Relaxed structures: In3GaP2As2

In In3GaP2As2, one As atom in 8 was replaced by Ge or Sn. All runs used one cell of 32 atoms, in which the atoms and the lattice relaxed.

In3GaP2As2 (Fmm2), relaxed in HSE06:
{"group": "Fmm2", "cell": {"a": 8.323, "b": 8.351, "c": 11.782}, "sites": [["As", "8c", 0, 0.237, 0.6198], ["Ga", "4a", 0, 0, 0.4951], ["In", "4a", 0, 0, 0.9971], ["In", "8b", 0.25, 0.25, 0.2542], ["P", "8d", 0.2376, 0, 0.3798]]}

Ge substituting for As in In3GaP2As2 (Fmm2), 1 in 8, relaxed in r2SCAN:
32
Lattice="-8.3416 0 0.0081 -4.1651 -8.2947 -5.9154 4.1651 -8.2947 5.9154" pbc="T T T"
Ga -8.341 -8.281 -5.861
In -4.162 -8.278 -5.884
P -8.337 -10.25 -4.506
P -8.335 -6.328 -4.482
In -10.416 -10.381 -3.005
In -6.247 -10.424 -3.023
In -10.423 -6.23 -2.995
In -6.261 -6.238 -2.989
Ge -6.39 -12.442 -1.398
As -1.964 -12.442 -1.397
As -6.146 -8.329 -1.414
As -2.198 -8.307 -1.412
As -6.367 -4.147 -1.41
As -1.969 -4.147 -1.415
In -4.197 -12.442 0.021
In 0.003 -8.311 0.031
In -4.168 -4.147 0.038
Ga 0.032 -12.442 0.081
Ga -4.176 -8.308 0.054
Ga 0.007 -4.147 0.056
P -0.018 -14.41 1.445
P -0.018 -10.474 1.445
P -4.17 -10.261 1.433
P -4.172 -6.34 1.409
P 0.008 -6.122 1.404
P 0.008 -2.173 1.404
In -6.258 -10.36 2.92
In -2.095 -10.351 2.926
In -6.251 -6.208 2.91
In -2.082 -6.165 2.892
As -1.981 -8.261 4.502
As 1.967 -8.282 4.504

Ge substituting for As in In3GaP2As2 (Fmm2), 1 in 8, relaxed in PBEsol:
32
Lattice="-8.3164 0 0.007 -4.1533 -8.2558 -5.892 4.1533 -8.2558 5.892" pbc="T T T"
In -4.15 -8.238 -5.861
Ga -8.317 -8.241 -5.836
P -8.313 -10.204 -4.487
P -8.309 -6.294 -4.462
In -6.229 -10.379 -3.019
In -10.385 -10.334 -2.996
In -10.392 -6.201 -2.989
In -6.242 -6.213 -2.979
Ge -6.367 -12.384 -1.388
As -1.961 -12.384 -1.388
As -6.129 -8.297 -1.41
As -2.19 -8.268 -1.406
As -6.346 -4.128 -1.407
As -1.964 -4.128 -1.41
In -4.185 -12.384 0.02
In 0.004 -8.274 0.031
In -4.156 -4.128 0.038
Ga 0.028 -12.384 0.079
Ga -4.164 -8.27 0.056
Ga 0.008 -4.128 0.057
P -0.018 -14.345 1.441
P -0.018 -10.423 1.441
P -4.155 -10.217 1.43
P -4.16 -6.307 1.405
P 0.009 -6.097 1.4
P 0.009 -2.159 1.4
In -6.239 -10.311 2.903
In -2.089 -10.299 2.913
In -6.232 -6.177 2.896
In -2.075 -6.132 2.873
As -1.975 -8.215 4.482
As 1.963 -8.244 4.486

Sn substituting for As in In3GaP2As2 (Fmm2), 1 in 8, relaxed in r2SCAN:
32
Lattice="-8.3243 0 0.0089 -4.1559 -8.3374 -5.9771 4.1559 -8.3374 5.9771" pbc="T T T"
Ga -8.332 -8.302 -5.937
P -8.303 -6.373 -4.501
In -6.231 -10.381 -3.167
In -10.388 -10.415 -3.042
In -10.397 -6.261 -3.005
In -6.257 -6.284 -2.961
Sn -6.402 -12.506 -1.458
As -1.931 -12.506 -1.433
As -6.134 -8.393 -1.435
As -2.192 -8.355 -1.428
As -6.355 -4.169 -1.422
As -1.963 -4.169 -1.426
In 0.01 -16.635 0.019
Ga -4.176 -8.373 0.04
In 0.01 -8.377 0.019
In -4.162 -4.169 0.032
In -4.105 -12.506 0.122
Ga 0.012 -4.169 0.051
Ga -0.057 -12.506 0.232
P -4.186 -6.394 1.376
P 0.037 -6.171 1.378
P 0.037 -2.166 1.378
P -4.186 -1.944 1.376
P -0.039 -14.508 1.508
P -0.039 -10.504 1.508
P -4.147 -10.301 1.476
In -2.075 -6.294 2.811
In -6.232 -6.26 2.935
In -6.242 -10.414 2.972
In -2.101 -10.391 3.017
As -1.978 -8.282 4.542
As 1.964 -8.32 4.549

Sn substituting for As in In3GaP2As2 (Fmm2), 1 in 8, relaxed in PBEsol:
32
Lattice="-8.2872 0 0.0095 -4.137 -8.3001 -5.9565 4.137 -8.3001 5.9565" pbc="T T T"
Ga -8.295 -8.262 -5.914
P -8.264 -6.34 -4.486
In -6.202 -10.338 -3.163
In -10.339 -10.368 -3.031
In -10.35 -6.232 -2.998
In -6.231 -6.26 -2.948
Sn -6.38 -12.45 -1.452
As -1.919 -12.45 -1.428
As -6.109 -8.365 -1.432
As -2.181 -8.316 -1.423
As -6.326 -4.15 -1.419
As -1.954 -4.15 -1.422
In 0.01 -16.56 0.021
Ga -4.158 -8.338 0.042
In 0.01 -8.341 0.021
In -4.144 -4.15 0.033
In -4.087 -12.45 0.118
Ga 0.013 -4.15 0.054
Ga -0.06 -12.45 0.241
P -4.168 -6.362 1.37
P 0.041 -6.147 1.374
P 0.041 -2.153 1.374
P -4.168 -1.938 1.37
P -0.041 -14.449 1.507
P -0.041 -10.451 1.507
P -4.127 -10.26 1.471
In -2.065 -6.263 2.793
In -6.202 -6.232 2.926
In -6.213 -10.368 2.959
In -2.094 -10.341 3.009
As 1.956 -8.284 4.533
As -1.972 -8.235 4.525

Sn substituting for As in In3GaP2As2 (Fmm2), 1 in 8, relaxed in HSE06:
32
Lattice="-8.3116 0 0.0089 -4.1496 -8.3546 -5.9808 4.1496 -8.3546 5.9808" pbc="T T T"
Ga -8.32 -8.319 -5.941
P -8.293 -6.38 -4.504
In -6.223 -10.388 -3.166
In -10.37 -10.432 -3.048
In -10.38 -6.274 -3.003
In -6.25 -6.29 -2.962
Sn -6.405 -12.532 -1.486
As -1.922 -12.532 -1.442
As -6.129 -8.401 -1.443
As -2.182 -8.374 -1.431
As -6.343 -4.177 -1.425
As -1.965 -4.177 -1.429
In 0.013 -16.671 0.021
Ga -4.17 -8.391 0.04
In 0.013 -8.393 0.021
In -4.157 -4.177 0.035
In -4.101 -12.532 0.124
Ga 0.01 -4.177 0.055
Ga -0.053 -12.532 0.253
P -4.179 -6.403 1.376
P 0.037 -6.19 1.383
P 0.037 -2.164 1.383
P -4.179 -1.952 1.376
P -0.036 -14.548 1.514
P -0.036 -10.516 1.514
P -4.144 -10.329 1.477
In -2.073 -6.322 2.815
In -6.221 -6.277 2.933
In -6.231 -10.435 2.978
In -2.1 -10.419 3.019
As -1.979 -8.308 4.538
As 1.968 -8.335 4.55
